Crystal record: Ag3In2 (P-3m1)

This crystal was modelled from Au3In2 (P-3m1) by relaxing it anew from a structure of space group Fddd, then replacing Au by Ag, then relaxing it anew from a structure of space group P-3m1.

Structure relaxed by r2SCAN in the program VASP. Relaxed separately: PBEsol (VASP) and the machine-learned potential PET-OMat-S.

Computing times, on virtual CPUs of a shared Intel Xeon server
Method | k-points | One run
r2SCAN (VASP) | 9×9×6 | 2.8 min on 1 CPU
PBEsol (VASP) | 9×9×6 | 55 s on 1 CPU
r2SCAN-L (VASP) | 9×9×6 | 3.8 min on 1 CPU
LAK (VASP) | 9×9×6 | 4.8 min on 1 CPU
PET-OMat-S | n/a | under 1 s on 1 CPU
One run is the wall time to compute the 5-atom cell from scratch, at fixed geometry with those k-points, plus any analysis of its bands, orbitals and charges, which differs between methods.

The density of states is a broadened average over interpolated bands, and can be 20% or more from the value at the Fermi level itself.

Trigonal, P-3m1 (No. 164), with a = 4.629 Å, c = 5.691 Å
In 2d (2/3, 1/3, 0.350)
Ag 1a (0, 0, 0), 2d (1/3, 2/3, 0.151)

Property | Method and value
Formation energy (eV/atom) | r2SCAN gives −0.029, PBEsol gives −0.018, PET-OMat-S gives −0.020
Volume per atom (Å³) | r2SCAN gives 21.12, PBEsol gives 20.47, PET-OMat-S gives 21.85
Bulk modulus (GPa) | PBEsol gives 81, PET-OMat-S gives 66
Density of states at E_F (states/eV per atom) | r2SCAN gives 0.25, PBEsol gives 0.26
Highest phonon at Γ (cm⁻¹) | PBEsol gives 165, PET-OMat-S gives 167

It has no band gap in r2SCAN.

At 0 K, PBEsol finds no imaginary vibration at the zone centre.